Tetragonal CaLi2InS4 from first principles

This crystal was built from CaAg2InS4 (I-42m) by replacing Ag by Li.

How was it computed?
r2SCAN: meta-GGA DFT (our DFT code), gave the structure
HSE06: hybrid DFT (our DFT code), relaxed for itself
PBEsol: plane-wave DFT (our DFT code), relaxed for itself
PET-MAD-S 1.6: machine-learned potential, relaxed for itself

Computing times, on virtual CPUs of a shared AMD EPYC server
Method | k-points | One run
r2SCAN (our DFT code) | 8×8×8 | 53 s on 1 CPU
r2SCAN (VASP) | 8×8×8 | not given
PBEsol (our DFT code) | 8×8×8 | 41 s on 1 CPU
r2SCAN+D3(BJ) (our DFT code) | 8×8×8 | 33 s on 1 CPU
HSEsol (our DFT code) | 7×7×7 | 44 s on 6 CPUs
HSE06 (our DFT code) | 7×7×7 | 44 s on 6 CPUs
PET-MAD-S 1.6 | n/a | under 1 s on 1 CPU
One run is the wall time to compute the 8-atom cell from scratch, at fixed geometry with those k-points, plus any analysis of its bands, orbitals and charges, which differs between methods.

The formation energy's elemental references include the S8 molecule. HSE06 tends to make a metal's bands too wide and its moments too large, so a GGA is often nearer to measurement. The density of states is a broadened average over interpolated bands, and can be 20% or more from the value at the Fermi level itself.

Where are the atoms?
The crystal is tetragonal (I-42m). Its primitive cell in POSCAR format:
CaLi2InS4
1.0
-3.3057 3.3057 3.8655
3.3057 -3.3057 3.8655
3.3057 3.3057 -3.8655
S Ca Li In
4 1 2 1
Direct
0.561 0.561 0.4492
0.439 0.8882 0
0.1118 0.1118 0.5508
0.8882 0.439 0
0 0 0
0.75 0.25 0.5
0.25 0.75 0.5
0.5 0.5 0

What does the calculation predict?
Property | Method and value
Formation energy (eV/atom) | r2SCAN gives −1.253, HSE06 gives −1.113, PBEsol gives −1.085, PET-MAD-S 1.6 gives −1.277
Volume per atom (Å³) | r2SCAN gives 21.12, HSE06 gives 21.03, PBEsol gives 20.18, PET-MAD-S 1.6 gives 21.18
Density of states at E_F (states/eV per atom) | r2SCAN gives 0.85, HSE06 gives 0.63, PBEsol gives 0.87
Highest phonon at Γ (cm⁻¹) | HSE06 gives 381, PBEsol gives 424, PET-MAD-S 1.6 gives 395

It has no band gap in r2SCAN, and the states at the Fermi level are mainly S p. It has none in HSEsol or HSE06 either.

What is known of its stability?
At 0 K, PBEsol finds it unstable against strain, though local-orbital vdW-DF-cx in the program SIESTA finds no imaginary vibration at the zone centre.